Relaxed structures: GeSi6C6Sn

One point defect at a time was put into GeSi6C6Sn: C-on-Si antisite (site 1 of 6); Si vacancy (site 2 of 6); Sn interstitial. The perfect cell has 28 atoms. Its lattice was held, and the atoms relaxed.

A neutral C-on-Si antisite (site 1 of 6) in GeSi6C6Sn (Cm), 28-atom cell, relaxed in r2SCAN:
28
Lattice="0 -6.431 0 7.1551 -1.6077 -0.006 -3.0189 -3.2155 7.4504" pbc="T T T"
C 7.057 -8.04 0.185
C 6.992 -4.822 0.155
Si 5.957 -6.465 0.402
Si 5.944 -3.182 0.39
C 2.765 -1.607 0.65
C 2.675 -4.824 0.864
Si 1.649 -6.453 1.014
Si 1.627 -3.194 1
C 5.04 -3.214 2.14
C 5.074 -6.433 2.173
Si 3.996 -8.033 2.314
Si 3.995 -4.828 2.342
Ge 0.816 -6.475 3.112
Ge 0.828 -3.172 3.112
Si -0.752 -8.041 3.479
Si -0.648 -4.822 3.522
C 3.319 -8.028 4.217
C 3.348 -4.833 4.187
Si 2.374 -6.398 4.724
Si 2.394 -3.248 4.732
C -0.924 -8.04 5.342
C -0.722 -4.822 5.484
Sn -2.206 -6.393 5.659
Sn -2.204 -3.254 5.668
C 1.53 -9.784 6.484
C 1.527 -6.292 6.477
Si 0.489 -8.039 6.602
C 0.495 -4.823 6.617

A neutral C-on-Si antisite (site 1 of 6) in GeSi6C6Sn (Cm), 28-atom cell, relaxed in PBEsol (doubtful: it relaxed to a cell whose proportions differ from the given one's by over 8%):
28
Lattice="0 -6.4155 0 7.1477 -1.6039 -0.0012 -3.0108 -3.2078 7.4487" pbc="T T T"
C 7.053 -8.023 0.198
C 6.977 -4.809 0.163
Si 5.95 -6.452 0.412
Si 5.933 -3.171 0.398
C 2.776 -1.603 0.625
C 2.673 -4.812 0.862
Si 1.662 -6.444 0.997
Si 1.635 -3.18 0.98
C 5.021 -3.205 2.139
C 5.063 -6.418 2.176
Si 3.973 -8.012 2.314
Si 3.981 -4.818 2.342
Ge 0.834 -6.471 3.108
Ge 0.848 -3.152 3.107
Si -0.785 -8.022 3.481
Si -0.666 -4.81 3.525
C 3.313 -8.009 4.225
C 3.346 -4.822 4.186
Si 2.381 -6.381 4.746
Si 2.402 -3.242 4.754
C -0.915 -8.021 5.344
C -0.686 -4.81 5.487
Sn -2.197 -6.369 5.659
Sn -2.197 -3.253 5.668
C 1.522 -9.789 6.493
C 1.517 -6.249 6.486
Si 0.5 -8.019 6.602
C 0.519 -4.811 6.615

A neutral Si vacancy (site 2 of 6) in GeSi6C6Sn (Cm), 28-atom cell, relaxed in r2SCAN:
27
Lattice="0 -6.431 0 7.1551 -1.6077 -0.006 -3.0189 -3.2155 7.4504" pbc="T T T"
C 6.988 -4.825 0.15
C -0.099 -6.424 0.254
Si 5.939 -3.21 0.329
Si 5.927 -6.433 0.37
C 2.598 -1.604 0.849
C 2.635 -4.824 0.87
Si 1.544 -3.218 1.069
Si 1.602 -6.424 1.177
C 5.031 -3.192 2.047
C 4.998 -6.455 2.084
Si 3.941 -8.064 2.254
Si 4.009 -4.8 2.297
Ge 0.604 -3.225 3.123
Si -0.732 -7.697 3.392
Si -0.75 -5.163 3.395
C 3.281 -8.099 4.061
C 3.317 -4.771 4.099
Ge 2.189 -6.426 4.287
Si 2.322 -3.226 4.596
C -0.947 -7.992 5.278
C -0.962 -4.867 5.274
Sn 4.79 -8.035 5.617
Sn -2.249 -3.214 5.586
C 1.586 -9.656 6.4
C 1.533 -6.421 6.379
Si 0.451 -4.829 6.548
Si 0.466 -8.031 6.556

A neutral Si vacancy (site 2 of 6) in GeSi6C6Sn (Cm), 28-atom cell, relaxed in PBEsol (doubtful: it relaxed to a cell whose proportions differ from the given one's by over 8%):
27
Lattice="0 -6.4155 0 7.1477 -1.6039 -0.0012 -3.0108 -3.2078 7.4487" pbc="T T T"
C 6.984 -4.814 0.159
C -0.101 -6.408 0.254
Si 5.933 -3.202 0.334
Si 5.922 -6.417 0.377
C 2.594 -1.597 0.847
C 2.632 -4.815 0.871
Si 1.55 -3.211 1.063
Si 1.594 -6.408 1.178
C 5.024 -3.185 2.05
C 4.991 -6.439 2.087
Si 3.933 -8.042 2.257
Si 4.001 -4.79 2.3
Ge 0.604 -3.218 3.123
Si -0.729 -7.671 3.381
Si -0.746 -5.159 3.384
C 3.276 -8.076 4.065
C 3.314 -4.763 4.104
Ge 2.173 -6.41 4.304
Si 2.325 -3.219 4.606
C -0.932 -7.971 5.272
C -0.947 -4.857 5.268
Sn 4.788 -8.016 5.62
Sn -2.24 -3.207 5.582
C 1.592 -9.632 6.405
C 1.542 -6.406 6.383
Si 0.475 -8.014 6.558
Si 0.46 -4.815 6.55

A neutral Sn interstitial in GeSi6C6Sn (Cm), 28-atom cell, relaxed in r2SCAN:
29
Lattice="0 -6.431 0 7.1551 -1.6077 -0.006 -3.0189 -3.2155 7.4504" pbc="T T T"
C -0.055 -6.402 0.408
Si 1.899 -3.097 0.495
C -0.029 -3.129 0.61
Si 6.022 -3.145 0.557
Si 6.109 -6.402 0.843
C 2.835 -1.46 0.796
C 2.727 -4.75 0.871
Si 1.723 -6.368 1.077
C 4.962 -3.165 2.207
C 4.986 -6.39 2.339
Si 3.953 -4.794 2.347
Si 3.927 -7.998 2.386
Ge 0.473 -2.889 2.457
Ge 0.679 -6.35 3.103
Si -0.672 -4.556 3.502
Si -0.896 -7.935 3.676
C 2.867 -8.126 3.943
C 3.131 -4.869 4.036
Si 1.985 -3.394 4.023
Si 2.291 -6.454 4.65
C 0.379 -3.743 4.996
C -0.334 -8.889 5.318
Sn -1.229 -5.934 5.447
Sn 4.722 -4.923 5.715
Sn 3.705 -8.814 5.785
C 1.78 -6.362 6.503
Si 0.709 -8.046 6.726
Si 0.944 -4.567 6.668
C 1.943 -9.433 6.904

A neutral Sn interstitial in GeSi6C6Sn (Cm), 28-atom cell, relaxed in PBEsol:
29
Lattice="0 -6.4155 0 7.1477 -1.6039 -0.0012 -3.0108 -3.2078 7.4487" pbc="T T T"
C -0.051 -6.403 0.404
Si 1.901 -3.103 0.493
Si 6.016 -3.153 0.561
C -0.016 -3.13 0.622
C 2.839 -1.467 0.788
Si 6.124 -6.399 0.855
C 2.719 -4.749 0.872
Si 1.728 -6.367 1.063
C 4.946 -3.174 2.2
C 4.978 -6.382 2.336
Si 3.936 -4.797 2.341
Si 3.923 -7.988 2.382
Ge 0.508 -2.76 2.464
Ge 0.647 -6.316 3.09
Si -0.689 -4.461 3.498
Si -0.979 -7.926 3.725
C 2.859 -8.121 3.937
C 3.109 -4.889 4.026
Si 1.987 -3.409 4.036
Si 2.275 -6.463 4.651
C 0.392 -3.724 5.012
C -0.307 -8.87 5.334
Sn -1.176 -5.914 5.435
Sn 4.702 -4.914 5.699
Sn 3.727 -8.765 5.789
C 1.782 -6.354 6.505
Si 0.726 -8.025 6.733
Si 0.965 -4.56 6.674
C 1.966 -9.409 6.906
